ScHfTe4 (P2/m)

The starting structure is a calculated one from the Alexandria database (agm003742673).

Structure relaxed by r2SCAN+D3(BJ) in our DFT code. Relaxed separately: rVV10 (our DFT code).

Computing times, on virtual CPUs of a shared AMD EPYC server
Method | k-points | One run
r2SCAN+D3(BJ) (our DFT code) | 6×9×5 | 85 s on 1 CPU
r2SCAN+D3(BJ) (GPAW) | 6×9×5 | not given
rVV10 (our DFT code) | 6×9×5 | 59 s on 1 CPU
r2SCAN (our DFT code) | 6×9×5 | 51 s on 1 CPU
rMS-RPBEl (VASP) | 6×9×5 | not given
HSE06+D3(BJ) (our DFT code) | 6×9×5 | 63 s on 8 CPUs
HSE12 (our DFT code) | 6×9×5 | 55 s on 8 CPUs
One run is the wall time to compute the 6-atom cell from scratch, at fixed geometry with those k-points, plus any analysis of its bands, orbitals and charges, which differs between methods.

The density of states is a broadened average over interpolated bands, and can be 20% or more from the value at the Fermi level itself.

The crystal is monoclinic (P2/m). Its primitive cell in POSCAR format:
ScHfTe4
1.0
6.6166 0 0.0179
0 3.9755 0
-0.0188 0 6.9097
Sc Te Hf
1 4 1
Direct
0 0 0
0.2628 0 0.3357
0.7372 0 0.6643
0.262 0.5 0.8295
0.738 0.5 0.1705
0 0.5 0.5

Formation energy (eV/atom): r2SCAN+D3(BJ) gives −1.057, rVV10 gives −0.850
Volume per atom (Å³): r2SCAN+D3(BJ) gives 30.29, rVV10 gives 31.19
Bulk modulus (GPa): rVV10 gives 31
Density of states at E_F (states/eV per atom): r2SCAN+D3(BJ) gives 0.35, rVV10 gives 0.39
Shear modulus (GPa): rVV10 gives 14
Highest phonon at Γ (cm⁻¹): rVV10 gives 216

It has no band gap in r2SCAN+D3(BJ), and the states at the Fermi level are mainly Te p. It has none in HSE06+D3(BJ) or HSE12 either.

At 0 K, rVV10 finds no imaginary vibration at the zone centre.